Relaxed structures: Ga2AlN3

A uniaxial stress strained Ga2AlN3 along [11-20]. Positive strain is tensile. The atoms and the rest of the lattice relaxed, so that the only stress is the imposed one.

Ga2AlN3 (P3m1), -1% uniaxial strain along [11-20], relaxed in PBEsol (VASP):
{"group": "Cm", "cell": {"a": 5.488, "b": 3.127, "c": 15.393, "beta": 90.0}, "sites": [["Al", "2a", 0.1664, 0.5, 0.3333], ["Al", "2a", 0.3338, 0, 0.1719], ["Ga", "2a", 0.1662, 0.5, 0.6684], ["Ga", "2a", 0.1662, 0.5, 0.0069], ["Ga", "2a", 0.3337, 0, 0.4993], ["Ga", "2a", 0.3337, 0, 0.8375], ["N", "2a", 0.1653, 0.5, 0.4564], ["N", "2a", 0.1653, 0.5, 0.7953], ["N", "2a", 0.1655, 0.5, 0.1342], ["N", "2a", 0.3346, 0, 0.6262], ["N", "2a", 0.3346, 0, 0.9645], ["N", "2a", 0.3346, 0, 0.295]]}

Ga2AlN3 (P3m1), -2% uniaxial strain along [11-20], relaxed in PBEsol (VASP):
{"group": "Cm", "cell": {"a": 5.505, "b": 3.095, "c": 15.419, "beta": 90.0}, "sites": [["Al", "2a", 0.1662, 0.5, 0.3334], ["Al", "2a", 0.3343, 0, 0.172], ["Ga", "2a", 0.1657, 0.5, 0.6685], ["Ga", "2a", 0.1657, 0.5, 0.007], ["Ga", "2a", 0.3341, 0, 0.4995], ["Ga", "2a", 0.3341, 0, 0.8377], ["N", "2a", 0.1639, 0.5, 0.4563], ["N", "2a", 0.164, 0.5, 0.7952], ["N", "2a", 0.1644, 0.5, 0.134], ["N", "2a", 0.3358, 0, 0.626], ["N", "2a", 0.3359, 0, 0.9643], ["N", "2a", 0.3359, 0, 0.2949]]}

Ga2AlN3 (P3m1), -3% uniaxial strain along [11-20], relaxed in PBEsol (VASP):
{"group": "Cm", "cell": {"a": 5.522, "b": 3.064, "c": 15.444, "beta": 90.0}, "sites": [["Al", "2a", 0.1659, 0.5, 0.3336], ["Al", "2a", 0.3347, 0, 0.1721], ["Ga", "2a", 0.1651, 0.5, 0.6687], ["Ga", "2a", 0.1652, 0.5, 0.0072], ["Ga", "2a", 0.3345, 0, 0.4996], ["Ga", "2a", 0.3346, 0, 0.8378], ["N", "2a", 0.1626, 0.5, 0.4561], ["N", "2a", 0.1626, 0.5, 0.795], ["N", "2a", 0.1633, 0.5, 0.1338], ["N", "2a", 0.3371, 0, 0.6259], ["N", "2a", 0.3371, 0, 0.9641], ["N", "2a", 0.3372, 0, 0.2948]]}

Ga2AlN3 (P3m1), -3% uniaxial strain along [11-20], other dimensions held, relaxed in PBEsol (VASP):
{"group": "Cm", "cell": {"a": 5.47, "b": 3.064, "c": 15.367, "beta": 90.0}, "sites": [["Al", "2a", 0.1661, 0.5, 0.6665], ["Al", "2a", 0.3345, 0, 0.8279], ["Ga", "2a", 0.1654, 0.5, 0.3313], ["Ga", "2a", 0.1654, 0.5, 0.9928], ["Ga", "2a", 0.3343, 0, 0.5004], ["Ga", "2a", 0.3343, 0, 0.1621], ["N", "2a", 0.1634, 0.5, 0.5439], ["N", "2a", 0.1635, 0.5, 0.205], ["N", "2a", 0.164, 0.5, 0.8661], ["N", "2a", 0.3363, 0, 0.3741], ["N", "2a", 0.3363, 0, 0.0359], ["N", "2a", 0.3365, 0, 0.7052]]}
